Relaxed structures: Sn

Hydrostatic pressure was applied to Sn. The atoms and the lattice relaxed at each pressure.

Sn (Fd-3m), at 2 GPa, relaxed in PBEsol (VASP):
{"group": "Fd-3m", "origin": 2, "cell": {"a": 6.445}, "sites": [["Sn", "8a", 0.125, 0.125, 0.125]]}

Sn (Fd-3m), at 2 GPa, relaxed in LDA (SIESTA):
{"group": "Fd-3m", "origin": 2, "cell": {"a": 6.411}, "sites": [["Sn", "8a", 0.125, 0.125, 0.125]]}

Sn (Fd-3m), at 4 GPa, relaxed in PBEsol (VASP):
{"group": "Fd-3m", "origin": 2, "cell": {"a": 6.369}, "sites": [["Sn", "8a", 0.125, 0.125, 0.125]]}

Sn (Fd-3m), at 4 GPa, relaxed in PBE (Quantum ESPRESSO):
{"group": "Fd-3m", "origin": 2, "cell": {"a": 6.445}, "sites": [["Sn", "8a", 0.125, 0.125, 0.125]]}

Sn (Fd-3m), at 4 GPa, relaxed in LDA (SIESTA):
{"group": "Fd-3m", "origin": 2, "cell": {"a": 6.339}, "sites": [["Sn", "8a", 0.125, 0.125, 0.125]]}

Sn (Fd-3m), at 6 GPa, relaxed in PBEsol (VASP):
{"group": "Fd-3m", "origin": 2, "cell": {"a": 6.303}, "sites": [["Sn", "8a", 0.125, 0.125, 0.125]]}

Sn (Fd-3m), at 6 GPa, relaxed in PBE (Quantum ESPRESSO):
{"group": "Fd-3m", "origin": 2, "cell": {"a": 6.374}, "sites": [["Sn", "8a", 0.125, 0.125, 0.125]]}
